Relaxed structures: Ta3MoSe8

A uniaxial stress strained Ta3MoSe8 along [100]. Positive strain is tensile. Indices refer to the conventional cell of the ordered crystal (Imm2). On the hexagonal axes of the simpler crystal in which Ta and Mo aren't told apart, [100] is of the type <11-20>. The atoms and the rest of the lattice relaxed, so that the only stress is the imposed one.

Ta3MoSe8 (Imm2), relaxed in rev-vdW-DF2 (VASP):
{"group": "Imm2", "cell": {"a": 3.414, "b": 25.807, "c": 5.92}, "sites": [["Mo", "2a", 0, 0, 0.6664], ["Se", "4d", 0, 0.0648, 0.3374], ["Se", "4d", 0, 0.1843, 0.6661], ["Se", "4d", 0, 0.3156, 0.6658], ["Se", "4d", 0, 0.4361, 0.3302], ["Ta", "2b", 0, 0.5, 0.6692], ["Ta", "4d", 0, 0.25, 0.3327]]}

Ta3MoSe8 (Imm2), -1% uniaxial strain along [100], relaxed in r2SCAN+D3(BJ) (VASP):
{"group": "Imm2", "cell": {"a": 3.383, "b": 25.844, "c": 5.945}, "sites": [["Mo", "2a", 0, 0, 0.6653], ["Se", "4d", 0, 0.0642, 0.3379], ["Se", "4d", 0, 0.1852, 0.665], ["Se", "4d", 0, 0.3148, 0.6647], ["Se", "4d", 0, 0.4371, 0.3317], ["Ta", "2b", 0, 0.5, 0.6713], ["Ta", "4d", 0, 0.25, 0.3324]]}

Ta3MoSe8 (Imm2), -1% uniaxial strain along [100], relaxed in rev-vdW-DF2 (VASP):
{"group": "Imm2", "cell": {"a": 3.38, "b": 25.834, "c": 5.937}, "sites": [["Mo", "2a", 0, 0, 0.6665], ["Se", "4d", 0, 0.065, 0.3382], ["Se", "4d", 0, 0.1842, 0.6652], ["Se", "4d", 0, 0.3157, 0.6649], ["Se", "4d", 0, 0.436, 0.3311], ["Ta", "2b", 0, 0.5, 0.6691], ["Ta", "4d", 0, 0.25, 0.3328]]}

Ta3MoSe8 (Imm2), -0.5% uniaxial strain along [100], relaxed in r2SCAN+D3(BJ) (VASP):
{"group": "Imm2", "cell": {"a": 3.4, "b": 25.836, "c": 5.937}, "sites": [["Mo", "2a", 0, 0, 0.3348], ["Se", "4d", 0, 0.0641, 0.6626], ["Se", "4d", 0, 0.1853, 0.3345], ["Se", "4d", 0, 0.3147, 0.3348], ["Se", "4d", 0, 0.4371, 0.6688], ["Ta", "2b", 0, 0.5, 0.3287], ["Ta", "4d", 0, 0.25, 0.6675]]}

Ta3MoSe8 (Imm2), -0.5% uniaxial strain along [100], relaxed in rev-vdW-DF2 (VASP):
{"group": "Imm2", "cell": {"a": 3.397, "b": 25.804, "c": 5.929}, "sites": [["Mo", "2a", 0, 0, 0.6663], ["Se", "4d", 0, 0.0649, 0.3376], ["Se", "4d", 0, 0.1842, 0.6658], ["Se", "4d", 0, 0.3157, 0.6656], ["Se", "4d", 0, 0.436, 0.3304], ["Ta", "2b", 0, 0.5, 0.6689], ["Ta", "4d", 0, 0.25, 0.3329]]}

Ta3MoSe8 (Imm2), +0.5% uniaxial strain along [100], relaxed in r2SCAN+D3(BJ) (VASP):
{"group": "Imm2", "cell": {"a": 3.434, "b": 25.809, "c": 5.918}, "sites": [["Mo", "2a", 0, 0, 0.6636], ["Se", "4d", 0, 0.064, 0.3351], ["Se", "4d", 0, 0.1853, 0.6678], ["Se", "4d", 0, 0.3146, 0.6675], ["Se", "4d", 0, 0.4372, 0.3288], ["Ta", "2b", 0, 0.5, 0.6701], ["Ta", "4d", 0, 0.25, 0.334]]}

Ta3MoSe8 (Imm2), +0.5% uniaxial strain along [100], relaxed in rev-vdW-DF2 (VASP):
{"group": "Imm2", "cell": {"a": 3.431, "b": 25.793, "c": 5.911}, "sites": [["Mo", "2a", 0, 0, 0.6662], ["Se", "4d", 0, 0.0648, 0.3367], ["Se", "4d", 0, 0.1844, 0.6668], ["Se", "4d", 0, 0.3156, 0.6665], ["Se", "4d", 0, 0.4361, 0.3295], ["Ta", "2b", 0, 0.5, 0.6691], ["Ta", "4d", 0, 0.25, 0.3329]]}

Ta3MoSe8 (Imm2), +1% uniaxial strain along [100], relaxed in r2SCAN+D3(BJ) (VASP):
{"group": "Imm2", "cell": {"a": 3.452, "b": 25.798, "c": 5.908}, "sites": [["Mo", "2a", 0, 0, 0.6633], ["Se", "4d", 0, 0.064, 0.3345], ["Se", "4d", 0, 0.1854, 0.6684], ["Se", "4d", 0, 0.3146, 0.6681], ["Se", "4d", 0, 0.4373, 0.3282], ["Ta", "2b", 0, 0.5, 0.67], ["Ta", "4d", 0, 0.25, 0.3342]]}

Ta3MoSe8 (Imm2), +1% uniaxial strain along [100], relaxed in rev-vdW-DF2 (VASP):
{"group": "Imm2", "cell": {"a": 3.448, "b": 25.779, "c": 5.901}, "sites": [["Mo", "2a", 0, 0, 0.6661], ["Se", "4d", 0, 0.0647, 0.3362], ["Se", "4d", 0, 0.1844, 0.6673], ["Se", "4d", 0, 0.3156, 0.6669], ["Se", "4d", 0, 0.4362, 0.329], ["Ta", "2b", 0, 0.5, 0.6692], ["Ta", "4d", 0, 0.25, 0.3329]]}

Ta3MoSe8 (Imm2), +1% uniaxial strain along [100], other dimensions held, relaxed in r2SCAN+D3(BJ) (VASP):
{"group": "Imm2", "cell": {"a": 3.452, "b": 25.821, "c": 5.927}, "sites": [["Mo", "2a", 0, 0, 0.6632], ["Se", "4d", 0, 0.0639, 0.3345], ["Se", "4d", 0, 0.1855, 0.6684], ["Se", "4d", 0, 0.3145, 0.6681], ["Se", "4d", 0, 0.4374, 0.3282], ["Ta", "2b", 0, 0.5, 0.6697], ["Ta", "4d", 0, 0.25, 0.3344]]}

Ta3MoSe8 (Imm2), +1% uniaxial strain along [100], other dimensions held, relaxed in rev-vdW-DF2 (VASP):
{"group": "Imm2", "cell": {"a": 3.448, "b": 25.807, "c": 5.92}, "sites": [["Mo", "2a", 0, 0, 0.666], ["Se", "4d", 0, 0.0646, 0.3363], ["Se", "4d", 0, 0.1845, 0.6672], ["Se", "4d", 0, 0.3154, 0.6669], ["Se", "4d", 0, 0.4363, 0.3291], ["Ta", "2b", 0, 0.5, 0.669], ["Ta", "4d", 0, 0.25, 0.3331]]}
